Relaxed structures: Zr3N2

Films of Zr3N2 with (11-20) faces were cut to different thicknesses. Each has the bulk's composition, and bare surfaces. The in-plane lattice was held at the bulk's, and all atoms relaxed.

Zr3N2 (R3m), relaxed in r2SCAN:
{"group": "R3m", "cell": {"a": 3.242, "c": 24.048}, "sites": [["N", "3a", 0, 0, 0.4972], ["N", "3a", 0, 0, 0.6129], ["Zr", "3a", 0, 0, 0.2231], ["Zr", "3a", 0, 0, 0.7788], ["Zr", "3a", 0, 0, 0.9992]]}

Zr3N2 (R3m), relaxed in PBEsol:
{"group": "R3m", "cell": {"a": 3.21, "c": 23.852}, "sites": [["N", "3a", 0, 0, 0.3872], ["N", "3a", 0, 0, 0.5026], ["Zr", "3a", 0, 0, 0.0008], ["Zr", "3a", 0, 0, 0.2212], ["Zr", "3a", 0, 0, 0.777]]}

The (11-20) surface of Zr3N2 (R3m), 4.8 Å film, relaxed in r2SCAN:
15
Lattice="8.2317 -0.0029 0 -1.2748 5.4684 0 0 0 16.2104" pbc="T T F"
Zr -0.461 2.853 6.478
Zr 4.355 4.116 6.473
Zr 2.399 1.256 6.639
N 0.115 4.789 6.612
N 4.239 0.054 6.657
Zr 5.225 1.33 8.105
N 0.875 2.021 8.105
N 3.605 2.827 8.105
Zr 1.755 4.202 8.105
Zr 6.862 5.389 8.105
N 4.239 0.054 9.554
Zr 2.399 1.256 9.572
N 0.115 4.789 9.598
Zr -0.461 2.853 9.732
Zr 4.355 4.116 9.737

The (11-20) surface of Zr3N2 (R3m), 4.8 Å film, relaxed in PBEsol:
15
Lattice="8.1638 0 0 -1.2624 5.4152 0 0 0 16.2104" pbc="T T F"
Zr -0.458 2.818 6.499
Zr 4.333 4.061 6.506
N 4.2 0.046 6.648
Zr 2.384 1.28 6.649
N 0.121 4.741 6.61
Zr 5.165 1.306 8.105
N 0.856 2.018 8.105
N 3.548 2.776 8.105
Zr 1.743 4.161 8.105
Zr 6.832 5.363 8.105
N 4.2 0.046 9.562
Zr 2.384 1.28 9.561
N 0.121 4.741 9.6
Zr -0.458 2.818 9.712
Zr 4.333 4.061 9.705

The (11-20) surface of Zr3N2 (R3m), 6.4 Å film, relaxed in r2SCAN:
20
Lattice="8.2317 -0.0029 0 -1.2748 5.4684 0 0 0 17.8156" pbc="T T F"
Zr -0.446 2.836 6.464
Zr 4.36 4.111 6.496
Zr 2.416 1.209 6.551
N 0.141 4.775 6.65
N 4.191 0.032 6.698
N 0.834 2.076 8.03
N 3.592 2.824 7.989
Zr 5.203 1.325 8.073
Zr 6.909 5.444 8.082
Zr 1.744 4.217 8.17
Zr 2.381 1.483 9.645
Zr 7.546 2.71 9.733
Zr 4.566 4.059 9.742
N 4.23 0.09 9.827
N 0.196 4.81 9.786
N 3.553 2.766 11.117
N 0.778 2.041 11.166
Zr 4.997 1.377 11.319
Zr 1.779 3.943 11.264
Zr 0.192 0.102 11.351

The (11-20) surface of Zr3N2 (R3m), 6.4 Å film, relaxed in PBEsol:
20
Lattice="8.1638 0 0 -1.2624 5.4152 0 0 0 17.8156" pbc="T T F"
Zr -0.447 2.812 6.49
Zr 4.332 4.054 6.515
Zr 2.399 1.244 6.579
N 0.147 4.738 6.645
N 4.156 0.021 6.695
N 3.548 2.785 8.021
Zr 5.146 1.303 8.085
N 0.821 2.055 8.05
Zr 6.875 5.4 8.094
Zr 1.738 4.169 8.161
Zr 2.369 1.461 9.654
Zr 7.506 2.692 9.721
Zr 4.514 4.01 9.731
N 4.18 0.077 9.794
N 0.19 4.762 9.765
N 3.525 2.729 11.121
N 0.779 2.031 11.17
Zr 1.768 3.951 11.236
Zr 0.184 0.105 11.326
Zr 4.963 1.347 11.3

The (11-20) surface of Zr3N2 (R3m), 8.0 Å film, relaxed in r2SCAN:
25
Lattice="8.2317 -0.0029 0 -1.2748 5.4684 0 0 0 19.4208" pbc="T T F"
Zr -0.466 2.864 6.418
Zr 4.368 4.122 6.456
Zr 2.399 1.268 6.599
N 0.148 4.781 6.636
N 4.2 0.033 6.672
N 0.845 2.066 8.047
N 3.572 2.783 7.956
Zr 5.201 1.302 8.095
Zr 1.759 4.214 8.097
Zr 6.89 5.41 8.075
N 4.229 0.063 9.71
Zr 2.38 1.463 9.71
Zr -0.529 2.743 9.71
Zr 4.49 3.98 9.71
N 0.162 4.819 9.71
Zr 5.201 1.302 11.325
Zr 1.759 4.214 11.324
Zr 6.89 5.41 11.346
N 0.845 2.066 11.374
N 3.572 2.783 11.465
N 4.2 0.033 12.749
Zr 2.399 1.268 12.822
N 0.148 4.781 12.785
Zr -0.466 2.864 13.003
Zr 4.368 4.122 12.965

The (11-20) surface of Zr3N2 (R3m), 8.0 Å film, relaxed in PBEsol:
25
Lattice="8.1638 0 0 -1.2624 5.4152 0 0 0 19.4208" pbc="T T F"
Zr -0.449 2.828 6.448
Zr 4.334 4.054 6.5
Zr 2.381 1.291 6.614
N 0.159 4.738 6.635
N 4.167 0.028 6.676
N 3.524 2.746 8.021
Zr 5.148 1.283 8.102
N 0.832 2.05 8.07
Zr 1.744 4.169 8.11
Zr 6.856 5.371 8.083
N 4.185 0.069 9.71
Zr 2.363 1.469 9.71
Zr -0.535 2.715 9.71
Zr 4.454 3.95 9.71
N 0.165 4.778 9.71
Zr 5.148 1.283 11.319
Zr 1.744 4.169 11.311
Zr 6.856 5.371 11.337
N 0.832 2.05 11.35
N 3.524 2.746 11.4
N 4.167 0.028 12.745
Zr 2.381 1.291 12.807
N 0.159 4.738 12.786
Zr 4.334 4.054 12.921
Zr -0.449 2.828 12.973

The (11-20) surface of Zr3N2 (R3m), 9.6 Å film, relaxed in r2SCAN:
30
Lattice="8.2317 -0.0029 0 -1.2748 5.4684 0 0 0 21.026" pbc="T T F"
Zr -0.454 2.861 6.412
Zr 4.358 4.098 6.46
Zr 2.413 1.255 6.57
N 0.143 4.782 6.616
N 4.191 0.013 6.671
N 0.848 2.081 8.031
N 3.574 2.792 7.966
Zr 5.208 1.301 8.073
Zr 1.75 4.227 8.115
Zr 6.91 5.436 8.066
N 4.202 0.037 9.703
Zr 2.375 1.485 9.661
Zr -0.593 2.733 9.697
Zr 4.522 3.977 9.733
N 0.172 4.83 9.708
Zr 5.16 1.242 11.293
N 0.809 2.096 11.318
N 3.564 2.771 11.323
Zr -1.231 5.467 11.329
Zr 1.738 4.219 11.365
Zr 2.387 1.493 12.911
Zr 7.547 2.702 12.96
Zr 4.571 4.035 12.953
N 0.211 4.815 12.995
N 4.211 0.057 13.06
N 0.78 2.048 14.41
N 3.554 2.747 14.355
Zr 1.775 3.989 14.456
Zr 0.184 0.127 14.614
Zr 4.995 1.364 14.566

The (11-20) surface of Zr3N2 (R3m), 9.6 Å film, relaxed in PBEsol:
30
Lattice="8.1638 0 0 -1.2624 5.4152 0 0 0 21.026" pbc="T T F"
Zr -0.443 2.828 6.449
Zr 4.33 4.039 6.51
Zr 2.394 1.281 6.603
N 0.16 4.737 6.621
N 4.16 0.012 6.684
N 3.531 2.753 8.032
Zr 5.152 1.278 8.095
N 0.837 2.059 8.063
Zr 1.738 4.176 8.129
Zr 6.874 5.392 8.074
N 4.155 0.039 9.715
Zr 2.357 1.481 9.675
Zr -0.586 2.705 9.697
Zr 4.481 3.949 9.724
N 0.168 4.786 9.714
Zr 5.112 1.242 11.302
N 0.799 2.078 11.312
N 3.523 2.747 11.311
Zr -1.217 5.413 11.329
Zr 1.726 4.189 11.351
Zr 2.369 1.469 12.897
Zr 4.52 3.986 12.931
N 4.162 0.046 12.994
Zr 7.505 2.684 12.952
N 0.206 4.766 12.963
N 3.529 2.72 14.342
N 0.791 2.03 14.405
Zr 1.763 3.989 14.423
Zr 4.961 1.331 14.516
Zr 0.188 0.121 14.577
